LiPbSeI (R3m)

LiPbSeI was derived from NaPbSeI (R3m) by replacing Na by Li.

r2SCAN: meta-GGA DFT (VASP), gave the structure
HSE06: hybrid DFT (VASP), at the r2SCAN geometry
PBEsol: plane-wave DFT (VASP), relaxed for itself
r2SCAN+SOC: meta-GGA DFT (VASP), at the r2SCAN geometry

Computing times, on virtual CPUs of a shared Intel Xeon server
Method | k-points | One run
r2SCAN (VASP) | 7×7×7 | 2.2 min on 1 CPU
PBEsol (VASP) | 7×7×7 | 40 s on 1 CPU
r2SCAN+SOC (VASP) | 7×7×7 | 11 min on 1 CPU
rMS-RPBEl (VASP) | 7×7×7 | 2.9 min on 1 CPU
HSE06 (VASP) | 4×4×4 | 3.7 min on 2 CPUs
PBE0 (VASP) | 4×4×4 | 4.2 min on 2 CPUs
One run is the wall time to compute the 4-atom cell from scratch, at fixed geometry with those k-points, plus any analysis of its bands, orbitals and charges, which differs between methods.

The formation energy's elemental references include the I2 molecule.

The crystal is trigonal (R3m). Its primitive cell in JSON:
{"lattice_angstrom": [[2.1375, 3.7023, 0.0], [-2.1375, 3.7023, 0.0], [0.0, -2.4682, 7.3016]], "species": ["Li", "Se", "I", "Pb"], "fractional": [[0.001, 0.001, 0.003], [0.2635, 0.2635, 0.7904], [0.7442, 0.7442, 0.2327], [0.5244, 0.5244, 0.5732]]}

Li has 3 I at 2.98 and 3 Se at 2.92 Å; Pb has 3 Se at 2.93 Å.

Property | Method and value
Band gap (eV) | r2SCAN gives 1.96, HSE06 gives 2.20, PBEsol gives 1.42, r2SCAN+SOC gives 1.69
Formation energy (eV/atom) | r2SCAN gives −1.053, PBEsol gives −0.915
Volume per atom (Å³) | r2SCAN gives 28.89, PBEsol gives 27.57
Mean static permittivity | PBEsol gives 25.7
Bulk modulus (GPa) | PBEsol gives 30
Harmonic-mean electron mass (m_e) | r2SCAN gives 0.339, PBEsol gives 0.291
Harmonic-mean hole mass (m_e) | r2SCAN gives 0.80, PBEsol gives 0.68

In r2SCAN the gap is indirect; the valence edge is mainly Se p and I p. PBE0 typically makes a semiconductor's gap 0.5 eV too wide. The hybrid PBE0 in the program VASP disagrees on the band gap, giving 2.81 eV.

At 0 K, PBEsol finds no imaginary vibration at the zone centre.